Relaxed structures: TiWAl4

One point defect at a time was put into TiWAl4: Ti vacancy; W-on-Ti antisite. The perfect cell has 36 atoms. Its lattice was held, and the atoms relaxed.

A neutral Ti vacancy in TiWAl4 (Amm2), 36-atom cell, relaxed in PBE:
{"group": "Imm2", "cell": {"a": 8.099, "b": 11.557, "c": 11.959}, "sites": [["Al", "2a", 0, 0, 0.5057], ["Al", "2b", 0, 0.5, 0.0081], ["Al", "4c", 0.2457, 0, 0.6743], ["Al", "4c", 0.2492, 0.5, 0.4993], ["Al", "4c", 0.2499, 0.5, 0.8295], ["Al", "4d", 0, 0.1596, 0.9928], ["Al", "4d", 0, 0.3347, 0.5003], ["Al", "8e", 0.2466, 0.1653, 0.8266], ["Al", "8e", 0.2482, 0.3314, 0.0038], ["Al", "8e", 0.2491, 0.1638, 0.1725], ["Ti", "2b", 0, 0.5, 0.3382], ["Ti", "4d", 0, 0.1651, 0.3424], ["Ti", "4d", 0, 0.3339, 0.842], ["W", "2a", 0, 0, 0.1528], ["W", "2b", 0, 0.5, 0.6574], ["W", "4d", 0, 0.1709, 0.6561], ["W", "4d", 0, 0.3224, 0.1559]]}

A neutral W-on-Ti antisite in TiWAl4 (Amm2), 36-atom cell, relaxed in PBE:
{"group": "Imm2", "cell": {"a": 8.099, "b": 11.557, "c": 11.959}, "sites": [["Al", "2a", 0, 0, 0.5008], ["Al", "2b", 0, 0.5, 0.9998], ["Al", "4c", 0.2437, 0, 0.6725], ["Al", "4c", 0.2479, 0, 0.0038], ["Al", "4c", 0.2491, 0, 0.3265], ["Al", "4d", 0, 0.1688, 0.0034], ["Al", "4d", 0, 0.3354, 0.499], ["Al", "8e", 0.247, 0.1659, 0.8268], ["Al", "8e", 0.2493, 0.1666, 0.5033], ["Al", "8e", 0.2496, 0.1672, 0.1715], ["Ti", "2b", 0, 0.5, 0.3385], ["Ti", "4d", 0, 0.1678, 0.34], ["Ti", "4d", 0, 0.334, 0.8406], ["W", "2a", 0, 0, 0.1553], ["W", "2a", 0, 0, 0.8476], ["W", "2b", 0, 0.5, 0.6557], ["W", "4d", 0, 0.1705, 0.6542], ["W", "4d", 0, 0.3395, 0.158]]}
